Crystal record: Pd3ZnO6 (Cmmm)

The starting structure is a calculated one from the Open Quantum Materials Database.

We optimised the atoms and lattice with plane-wave PBEsol in VASP, keeping the symmetry. We then ran the hybrid HSE06 (VASP) on the result. For comparison we relaxed it with the machine-learned potential SevenNet-l3i5 and r2SCAN (VASP).

Computing times, on virtual CPUs of a shared AMD EPYC server
Method | k-points | One run
PBEsol (VASP) | 6×6×11 | 3.9 min on 1 CPU
r2SCAN (VASP) | 6×6×11 | 3.4 min on 8 CPUs
TASK (VASP) | 6×6×11 | 4.2 min on 4 CPUs
HSE06 (VASP) | 6×6×10 | 77 min on 16 CPUs
HSE12 (VASP) | 3×3×6 | 17 min on 16 CPUs
SevenNet-l3i5 | n/a | under 1 s on 1 CPU
One run is the wall time to compute the 10-atom cell from scratch, at fixed geometry with those k-points, plus any analysis of its bands, orbitals and charges, which differs between methods. HSE06 (VASP) takes its exact exchange from every second k-point along each axis.

data_Pd3ZnO6
_symmetry_space_group_name_H-M 'Cmmm'
_symmetry_Int_Tables_number 65
_cell_length_a 7.079
_cell_length_b 9.861
_cell_length_c 3.112
_cell_angle_alpha 90
_cell_angle_beta 90
_cell_angle_gamma 90
loop_
_atom_site_label
_atom_site_fract_x
_atom_site_fract_y
_atom_site_fract_z
O1 0 0.1501 0.5
O2 0.2907 0.1266 0
Zn1 0 0 0
Pd1 0 0.5 0
Pd2 0.25 0.25 0.5

Zn has 8 O at 2.15 to 2.41 Å.

Property | Method and value
Band gap (eV) | PBEsol gives 0.15, HSE06 gives 1.13, r2SCAN gives 0.27
Formation energy (eV/atom) | PBEsol gives −0.761, SevenNet-l3i5 gives −0.585
Volume per atom (Å³) | PBEsol gives 10.86, SevenNet-l3i5 gives 11.65, r2SCAN gives 11.01
Bulk modulus (GPa) | PBEsol gives 202, SevenNet-l3i5 gives 167
Shear modulus (GPa) | PBEsol gives 59, SevenNet-l3i5 gives 43
Debye temperature from elasticity (K) | PBEsol gives 429, SevenNet-l3i5 gives 372

In GPAW, PBEsol gives a formation energy of −0.684 eV/atom. The hybrid HSE12 in the program VASP disagrees on the band gap, giving 1.49 eV.

At 0 K, SevenNet-l3i5 finds no imaginary vibration in a supercell of 20 atoms.